CoNi2Pb (P4/mmm)

This crystal was modelled from RhNi2Sn (P4/mmm) by replacing Rh by Co, then replacing Sn by Pb.

Method
PBEsol: plane-wave DFT (VASP), gave the structure
optB88-vdW+SOC: plane-wave DFT (VASP), at the PBEsol geometry
SevenNet-l3i5: machine-learned potential, relaxed for itself
v2-sregTM: meta-GGA DFT (VASP), at the PBEsol geometry

Computing times, on virtual CPUs of a shared AMD EPYC server
Method | k-points | One run
PBEsol (VASP) | 10×10×10 | not given
optB88-vdW+SOC (VASP) | 10×10×10 | not given
v2-sregTM (VASP) | 10×10×10 | not given
SevenNet-l3i5 | n/a | under 1 s on 1 CPU
PBEsol+DMFT (w2dynamics) | 16×16×16 | 13 min on 8 CPUs
One run is the wall time to compute the 4-atom cell from scratch, at fixed geometry with those k-points, plus any analysis of its bands, orbitals and charges, which differs between methods. DMFT's k-points and times are for primitive cells, which can have fewer atoms, and one run covers its bands and all the iterations of its loop.

The Fermi velocity is from interpolated bands, which at times puts it 10 to 20% too low. v2-sregTM is a simplified and regularised form of Tao and Mo's meta-GGA. The density of states is a broadened average over interpolated bands, and can be 20% or more from the value at the Fermi level itself. Bulk CoNi2Pb was computed with parallel spins. At its relaxed geometry under PBEsol, the lower of two antiparallel starts ends within 15 meV per magnetic atom, so the true order is left open.

Structure
The crystal is tetragonal (P4/mmm). Its primitive cell in fractional coordinates:
a, b, c = 3.717, 3.717, 3.804 Å; α, β, γ = 90°, 90°, 90°
Ni 0 0.5 0.5
Ni 0.5 0 0.5
Co 0 0 0
Pb 0.5 0.5 0

Stability
At 0 K, SevenNet-l3i5 finds no imaginary vibration in a supercell of 32 atoms. In PBEsol it is unstable against its elements.

Properties
Property | Method and value
Formation energy (eV/atom) | PBEsol gives 0.243, SevenNet-l3i5 gives 0.226
Spin moment per atom (μB) | PBEsol gives 0.29, optB88-vdW+SOC gives 0.28, v2-sregTM gives 0.31
Volume per atom (Å³) | PBEsol gives 13.14, SevenNet-l3i5 gives 13.70
Bulk modulus (GPa) | SevenNet-l3i5 gives 137
Density of states at E_F (states/eV per atom) | PBEsol gives 1.05, optB88-vdW+SOC gives 0.96, v2-sregTM gives 0.52
Mean Fermi velocity (10⁵ m/s) | PBEsol gives 1.7, v2-sregTM gives 2.4

It has no band gap in PBEsol, and the states at the Fermi level are mainly Co d and Ni d. Dynamical mean-field theory (PBEsol+DMFT in w2dynamics; U = 7.3 eV and J = 0.88 eV on Co d; U = 8.5 eV and J = 0.93 eV on Ni d) describes the paramagnet at 600 K. Such results depend on U and J. The paramagnet is a Fermi liquid. It has a mass enhancement of 2.4 and unscreened d moments of up to 0.9 μB.